Relaxed structures: Ag8Ni

In Ag8Ni, every Ni atom was replaced by Fe, Co or Zr. Each began in the structure of Ag8Ni, and the atoms and the lattice relaxed within its symmetry.

Ag8Ni (I4/mmm), relaxed in vdW-DF3-opt1 (Quantum ESPRESSO):
{"group": "I4/mmm", "cell": {"a": 8.552, "c": 3.986}, "sites": [["Ag", "8h", 0.1621, 0.1621, 0.5], ["Ag", "8i", 0, 0.3287, 0], ["Ni", "2a", 0, 0, 0]]}

Ag8Ni (I4/mmm), relaxed in LDA (VASP):
{"group": "I4/mmm", "cell": {"a": 8.397, "c": 3.925}, "sites": [["Ag", "8h", 0.1623, 0.1623, 0.5], ["Ag", "8i", 0, 0.3288, 0], ["Ni", "2a", 0, 0, 0]]}

Ag8Ni (I4/mmm), relaxed in vdW-DF-cx (SIESTA):
{"group": "I4/mmm", "cell": {"a": 8.563, "c": 3.992}, "sites": [["Ag", "8h", 0.1623, 0.1623, 0.5], ["Ag", "8i", 0, 0.3288, 0], ["Ni", "2a", 0, 0, 0]]}

Ag8Fe (I4/mmm), spin-polarized, not the ground state, relaxed in r2SCAN (our DFT code):
{"group": "I4/mmm", "cell": {"a": 8.605, "c": 4.111}, "sites": [["Ag", "8h", 0.1641, 0.1641, 0.5], ["Ag", "8i", 0, 0.3299, 0], ["Fe", "2a", 0, 0, 0]]}

Ag8Fe (I4/mmm), spin-polarized, not the ground state, relaxed in HSE12 (our DFT code) (doubtful):
{"group": "I4/mmm", "cell": {"a": 8.707, "c": 4.165}, "sites": [["Ag", "8h", 0.1649, 0.1649, 0.5], ["Ag", "8i", 0, 0.3313, 0], ["Fe", "2a", 0, 0, 0]]}

Ag8Co (I4/mmm), spin-polarized, not the ground state, relaxed in HSE12 (our DFT code):
{"group": "I4/mmm", "cell": {"a": 8.683, "c": 4.125}, "sites": [["Ag", "8h", 0.164, 0.164, 0.5], ["Ag", "8i", 0, 0.3305, 0], ["Co", "2a", 0, 0, 0]]}

Ag8Zr (I4/mmm), relaxed in vdW-DF3-opt1 (Quantum ESPRESSO):
{"group": "I4/mmm", "cell": {"a": 8.825, "c": 4.048}, "sites": [["Ag", "8h", 0.1673, 0.1673, 0.5], ["Ag", "8i", 0, 0.3342, 0], ["Zr", "2a", 0, 0, 0]]}

Ag8Zr (I4/mmm), relaxed in LDA (VASP):
{"group": "I4/mmm", "cell": {"a": 8.667, "c": 3.994}, "sites": [["Ag", "8h", 0.1678, 0.1678, 0.5], ["Ag", "8i", 0, 0.3348, 0], ["Zr", "2a", 0, 0, 0]]}

Ag8Zr (I4/mmm), relaxed in r2SCAN (our DFT code):
{"group": "I4/mmm", "cell": {"a": 8.94, "c": 4.029}, "sites": [["Ag", "8h", 0.1678, 0.1678, 0.5], ["Ag", "8i", 0, 0.3342, 0], ["Zr", "2a", 0, 0, 0]]}

Ag8Zr (I4/mmm), relaxed in HSE12 (our DFT code):
{"group": "I4/mmm", "cell": {"a": 9.083, "c": 3.981}, "sites": [["Ag", "8h", 0.1674, 0.1674, 0.5], ["Ag", "8i", 0, 0.3332, 0], ["Zr", "2a", 0, 0, 0]]}

Ag8Zr (I4/mmm), relaxed in HSE06 (our DFT code):
{"group": "I4/mmm", "cell": {"a": 9.057, "c": 4.002}, "sites": [["Ag", "8h", 0.1673, 0.1673, 0.5], ["Ag", "8i", 0, "1/3", 0], ["Zr", "2a", 0, 0, 0]]}

Ag8Zr (I4/mmm), relaxed in vdW-DF-cx (SIESTA):
{"group": "I4/mmm", "cell": {"a": 8.844, "c": 4.032}, "sites": [["Ag", "8h", 0.1677, 0.1677, 0.5], ["Ag", "8i", 0, 0.3343, 0], ["Zr", "2a", 0, 0, 0]]}
